Computed properties of ScInSe2 (Amm2)

ScInSe2 was modelled from LaGaSe2 (Pm) by replacing La by Pr, then replacing Ga by In, then replacing Pr by Sc.

PBEsol: plane-wave DFT (our DFT code), gave the structure
HSE06: hybrid DFT (our DFT code), relaxed for itself
r2SCAN: meta-GGA DFT (VASP), relaxed for itself

Computing times, on virtual CPUs of a shared AMD EPYC server
Method | k-points | One run
PBEsol (our DFT code) | 10×9×10 | 71 s on 1 CPU
r2SCAN (VASP) | 10×9×10 | not given
r2SCAN+SOC (VASP) | 10×9×10 | not given
MVS (VASP) | 10×9×10 | not given
HSE06 (our DFT code) | 10×9×10 | 2.2 min on 16 CPUs
One run is the wall time to compute the 4-atom cell from scratch, at fixed geometry with those k-points, plus any analysis of its bands, orbitals and charges, which differs between methods.

data_ScInSe2
_symmetry_space_group_name_H-M 'Amm2'
_symmetry_Int_Tables_number 38
_cell_length_a 4.112
_cell_length_b 3.837
_cell_length_c 11.113
_cell_angle_alpha 90
_cell_angle_beta 90
_cell_angle_gamma 90
loop_
_atom_site_label
_atom_site_fract_x
_atom_site_fract_y
_atom_site_fract_z
In1 0.5 0 0.1748
Se1 0 0 0.6711
Se2 0.5 0 0.4113
Sc1 0 0 0.9816

At 0 K, PBEsol finds no imaginary vibration at the zone centre.

Property | PBEsol | HSE06 | r2SCAN
Formation energy (eV/atom) | −1.014 | −1.101 | −1.148
Volume per atom (Å³) | 21.92 | 22.84 | 23.01
Bulk modulus (GPa) | 51 | n/a | 52
Shear modulus (GPa) | 32 | n/a | 32
Debye temperature from elasticity (K) | 272 | n/a | 276
Highest TO phonon at Γ (cm⁻¹) | 212 | n/a | 218

It has no band gap in PBEsol. It has none in HSE06 either. The machine-learned potential SevenNet-0 has no result, as its cell changes shape by over a third as it relaxes.